Relaxed structures: Y2Si2O7

In Y2Si2O7, one O atom in 28 (site 5 of 5) was replaced by H, S or Se. All runs used one cell of 44 atoms, in which the atoms and the lattice relaxed.

Y2Si2O7 (P21/m), relaxed in HSE06:
{"group": "P2_1/m", "cell": {"a": 5.048, "b": 8.065, "c": 7.346, "beta": 108.74}, "sites": [["O", "2e", 0.0072, 0.25, 0.6651], ["O", "2e", 0.0698, 0.25, 0.3138], ["O", "2e", 0.4316, 0.75, 0.1864], ["O", "4f", 0.2147, 0.0849, 0.9657], ["O", "4f", 0.3319, 0.581, 0.5925], ["Si", "2e", 0.1542, 0.75, 0.5725], ["Si", "2e", 0.2839, 0.25, 0.8666], ["Y", "4f", 0.2319, 0.5078, 0.2517]]}

H substituting for O (site 5 of 5) in Y2Si2O7 (P21/m), 1 in 28, spin-polarized, relaxed in HSE06:
44
Lattice="2.6794 0.0389 6.9583 0.0347 8.0486 0.0314 -10.0797 -0.0441 -0.0026" pbc="T T T"
O -6.179 4.685 0.249
O -6.155 7.35 0.245
O -1.148 4.703 0.304
O -1.099 7.358 0.35
Si -6.751 6.025 0.932
Si -1.677 6.03 1.058
O -8.31 6.007 1.296
O -3.238 6.047 1.421
Y 0.602 4.067 1.676
Y -4.436 4.092 1.752
Y -4.439 7.997 1.789
Y 0.618 7.996 1.804
O -0.394 2.028 2.147
O -5.45 2.044 2.174
O -5.841 6.039 2.342
O -0.693 5.949 2.443
O -7.669 0.654 2.819
O -2.636 0.664 2.834
O -2.64 3.371 2.843
O -7.708 3.393 2.892
Si -6.84 2.024 2.983
Si -1.774 2.02 2.969
H 0.022 4.351 3.992
Si -5.584 6.034 3.994
O -4.751 4.666 4.127
O -4.718 7.385 4.146
O 0.258 7.546 4.105
Si -0.401 6.038 4.15
O -6.578 1.981 4.619
O -1.516 2.016 4.624
O -6.986 6.039 4.786
O -1.876 6.001 4.831
Y -7.998 0.047 5.238
Y -2.895 0.048 5.178
Y -8.019 4.008 5.242
Y -2.926 3.97 5.202
O -4.086 2.007 5.652
O 0.959 2.066 5.678
Si -5.65 2.007 6
Si -0.606 2.037 6.03
O -6.243 3.369 6.645
O -6.244 0.703 6.727
O -1.178 0.708 6.727
O -1.17 3.385 6.701

H substituting for O (site 5 of 5) in Y2Si2O7 (P21/m), 1 in 28, spin-polarized, relaxed in PBEsol:
44
Lattice="2.6572 0.038 6.9226 0.0364 8.0175 0.0295 -10.0558 -0.0463 0.0203" pbc="T T T"
O -6.173 4.651 0.244
O -6.15 7.337 0.242
O -1.161 4.673 0.286
O -1.107 7.347 0.333
Si -6.755 6 0.922
Si -1.696 6.011 1.038
O -8.319 5.981 1.302
O -3.261 6.025 1.417
Y 0.578 4.062 1.678
Y -4.45 4.085 1.758
Y -4.457 7.958 1.796
Y 0.594 7.954 1.801
O -0.381 2.017 2.121
O -5.429 2.035 2.164
O -5.836 6.014 2.34
O -0.7 5.931 2.43
O -7.652 0.626 2.821
O -2.637 0.643 2.815
O -2.634 3.377 2.824
Si -1.773 2.011 2.942
O -7.698 3.394 2.889
Si -6.829 2.013 2.974
H 0.01 4.311 3.997
Si -5.58 6.008 4.001
O -4.751 4.623 4.124
Si -0.404 6.015 4.15
O -4.715 7.372 4.147
O 0.245 7.54 4.102
O -6.571 1.977 4.621
O -1.52 2.005 4.608
O -6.993 6.012 4.793
O -1.894 5.976 4.825
Y -7.966 0.054 5.227
Y -2.875 0.052 5.154
Y -2.907 3.942 5.175
Y -7.984 3.975 5.232
O -4.059 1.995 5.643
O 0.972 2.056 5.659
Si -5.628 1.996 6.007
Si -0.6 2.025 6.022
O -6.231 3.369 6.647
O -6.233 0.683 6.727
O -1.184 0.688 6.714
O -1.173 3.385 6.687

H substituting for O (site 5 of 5) in Y2Si2O7 (P21/m), 1 in 28, spin-polarized, relaxed in r2SCAN:
44
Lattice="2.6711 0.0387 6.949 0.0363 8.0583 0.0304 -10.0656 -0.0462 0.004" pbc="T T T"
O -6.182 4.688 0.248
O -6.157 7.359 0.243
O -1.16 4.71 0.3
O -1.11 7.369 0.344
Si -6.753 6.031 0.929
Si -1.687 6.04 1.054
O -8.313 6.013 1.297
O -3.248 6.055 1.422
Y 0.592 4.076 1.68
Y -4.441 4.097 1.755
Y -4.447 8.004 1.792
Y 0.606 8.006 1.803
O -0.385 2.029 2.139
O -5.433 2.044 2.169
O -5.849 6.044 2.346
O -0.706 5.963 2.443
O -7.648 0.646 2.817
O -2.626 0.659 2.824
O -2.628 3.377 2.834
O -7.688 3.397 2.884
Si -6.825 2.023 2.98
Si -1.768 2.021 2.961
H 0.016 4.355 3.989
Si -5.583 6.039 3.996
O -4.755 4.663 4.129
O 0.24 7.567 4.11
Si -0.403 6.047 4.151
O -4.72 7.394 4.15
O -6.557 1.985 4.616
O -1.503 2.017 4.616
O -6.985 6.044 4.791
O -1.882 6.005 4.833
Y -7.979 0.047 5.234
Y -2.88 0.046 5.17
Y -8.001 4.007 5.238
Y -2.915 3.969 5.194
O -4.068 2.005 5.652
O 0.969 2.066 5.674
Si -5.634 2.008 6.003
Si -0.598 2.036 6.028
O -6.227 3.373 6.647
O -6.229 0.701 6.727
O -1.171 0.704 6.724
O -1.161 3.388 6.698

S substituting for O (site 5 of 5) in Y2Si2O7 (P21/m), 1 in 28, relaxed in HSE06:
44
Lattice="2.7243 -0.0623 7.0221 -0.0676 8.1537 -0.0463 -10.1274 0.0848 -0.0495" pbc="T T T"
O -1.197 7.418 0.112
O -6.231 4.842 0.164
O -6.292 7.52 0.213
O -1.088 4.748 0.264
Si -1.759 6.1 0.846
Si -6.826 6.157 0.88
O -3.324 6.08 1.195
O -8.392 6.152 1.254
Y -4.497 4.132 1.728
Y 0.611 4.1 1.729
Y -4.496 8.101 1.675
Y 0.542 8.095 1.676
O -5.449 2.037 2.162
O -0.402 2.017 2.161
O -5.892 6.128 2.275
O -0.882 6.24 2.272
O -7.725 0.725 2.825
O -2.643 0.661 2.827
O -7.668 3.452 2.827
O -2.694 3.357 2.861
Si -1.79 2.018 2.993
Si -6.844 2.068 2.957
Si -5.666 6.157 3.934
Si -0.813 6.342 3.922
O -4.815 4.794 4.129
O -4.888 7.559 4.074
O 0.168 7.597 4.066
S -0.062 4.482 4.383
O -6.573 2.064 4.621
O -2.237 6.324 4.65
O -1.541 1.956 4.653
O -7.085 6.137 4.711
Y -8.018 0.104 5.172
Y -2.889 4.058 5.185
Y -3.022 0.138 5.275
Y -7.79 4.023 5.264
O 0.978 1.985 5.733
O -4.091 2.106 5.656
Si -5.64 2.028 6.015
Si -0.603 1.971 6.058
O -1.171 0.621 6.737
O -6.208 0.69 6.693
O -6.209 3.346 6.743
O -1.244 3.248 6.809

Se substituting for O (site 5 of 5) in Y2Si2O7 (P21/m), 1 in 28, relaxed in HSE06:
44
Lattice="2.7373 -0.0847 7.0378 -0.0828 8.1828 -0.0664 -10.1521 0.1039 -0.0589" pbc="T T T"
O -6.254 4.875 0.149
O -1.219 7.428 0.067
O -6.315 7.552 0.196
O -1.047 4.76 0.264
Si -1.76 6.108 0.813
Si -6.846 6.19 0.868
O -3.327 6.072 1.165
O -8.413 6.185 1.244
Y -4.499 8.123 1.647
Y 0.523 8.129 1.649
Y -4.514 4.135 1.721
Y 0.636 4.101 1.724
O -5.457 2.026 2.162
O -0.409 2.031 2.163
O -0.9 6.293 2.244
O -5.9 6.154 2.255
O -7.754 0.739 2.819
O -2.642 0.661 2.816
O -7.659 3.464 2.818
O -2.719 3.355 2.875
Si -1.797 2.022 2.999
Si -6.853 2.068 2.951
Si -5.688 6.195 3.916
Si -0.868 6.433 3.887
O 0.113 7.689 4.03
O -4.863 4.816 4.141
O -4.905 7.592 4.051
Se -0.064 4.502 4.463
O -6.587 2.063 4.62
O -2.3 6.372 4.596
O -1.553 1.942 4.661
O -7.109 6.181 4.689
Y -8.067 0.116 5.166
Y -2.929 4.06 5.187
Y -3.037 0.138 5.294
Y -7.722 4.058 5.262
O -4.105 2.102 5.653
O 0.976 1.97 5.751
Si -5.652 2.008 6.012
Si -0.608 1.948 6.069
O -1.167 0.585 6.737
O -6.223 0.674 6.688
O -1.266 3.203 6.842
O -6.2 3.329 6.752
